Relaxed structures: WMoS3Se

In WMoS3Se, one Mo atom in 4 was replaced by V or Fe. All runs used one cell of 24 atoms, in which the atoms and the lattice relaxed.

V substituting for Mo in WMoS3Se (P3m1), 1 in 4, relaxed in PBE+D3(BJ):
{"group": "P3m1", "cell": {"a": 6.377, "c": 12.084}, "sites": [["Mo", "3d", 0.5002, 0.0003, 0.7528], ["S", "1a", 0, 0, 0.1146], ["S", "1c", "2/3", "1/3", 0.625], ["S", "1c", "2/3", "1/3", 0.8802], ["S", "3d", 0.0002, 0.5001, 0.1144], ["S", "3d", 0.1633, 0.3265, 0.8775], ["S", "3d", 0.1634, 0.3267, 0.6275], ["Se", "1a", 0, 0, 0.3854], ["Se", "3d", 0.0001, 0.5001, 0.3855], ["V", "1a", 0, 0, 0.7528], ["W", "1c", "2/3", "1/3", 0.2422], ["W", "3d", 0.1667, 0.3334, 0.2422]]}

Fe substituting for Mo in WMoS3Se (P3m1), 1 in 4, spin-polarized, relaxed in PBE+D3(BJ):
{"group": "P3m1", "cell": {"a": 6.368, "c": 12.193}, "sites": [["Fe", "1a", 0, 0, 0.7523], ["Mo", "3d", 0.5011, 0.0021, 0.7526], ["S", "1a", 0, 0, 0.1156], ["S", "1c", "2/3", "1/3", 0.6247], ["S", "1c", "2/3", "1/3", 0.8807], ["S", "3d", 0.0003, 0.5002, 0.1153], ["S", "3d", 0.1617, 0.3235, 0.8753], ["S", "3d", 0.1626, 0.3252, 0.6293], ["Se", "1a", 0, 0, 0.3846], ["Se", "3d", 0.0001, 0.5001, 0.3847], ["W", "1c", "2/3", "1/3", 0.2425], ["W", "3d", 0.1667, 0.3333, 0.2427]]}
